RbAgGeF6 (P3m1)

This crystal was modelled from RbKGeF6 (P3m1; itself made from K2PtF6 by substitution) by replacing K by Ag.

Method
We optimised the atoms and lattice with plane-wave PBE in Quantum ESPRESSO, keeping the symmetry. We then ran the hybrid HSE06@PBE (GPAW) on the result. For comparison we relaxed it with the machine-learned potential SevenNet-l3i5.

Computing times, on virtual CPUs of a shared server
Method | k-points | One run
PBE (Quantum ESPRESSO) | 5×5×6 | 2.2 min on 4 CPUs
HSE06@PBE (GPAW) | 3×3×3 | not given
SevenNet-l3i5 | n/a | 1 s on 1 CPU
One run is the wall time to compute the 9-atom cell from scratch, at fixed geometry with those k-points, plus any analysis of its bands, orbitals and charges, which differs between methods.

A machine-learned potential finds that this structure, once disturbed, distorts and gains at least 19 meV per atom.

Structure
The crystal is trigonal (P3m1). Its primitive cell in POSCAR format:
RbAgGeF6
1.0
5.7654 0 0
-2.8827 4.993 0
0 0 5.3648
F Ag Ge Rb
6 1 1 1
Direct
0.1822 0.8178 0.7761
0.1822 0.3644 0.7761
0.6356 0.8178 0.7761
0.4834 0.5166 0.1666
0.4834 0.9669 0.1666
0.0331 0.5166 0.1666
0.6667 0.3333 0.8537
0.3333 0.6667 0.9674
0 0 0.3508

Ag has 3 F at 2.48 Å; Ge has 6 F at 1.82 to 1.84 Å.

Properties
Property | Method and value
Band gap (eV) | PBE gives 2.98, HSE06@PBE gives 5.05
Formation energy (eV/atom) | PBE gives −2.309, SevenNet-l3i5 gives −2.327
Volume per atom (Å³) | PBE gives 17.16, SevenNet-l3i5 gives 17.08

In PBE the gap is nearly direct; the valence edge is mainly Ag d.

Stability
At 0 K, SevenNet-l3i5 finds it unstable, with imaginary vibration at the zone centre (down to 76i cm⁻¹).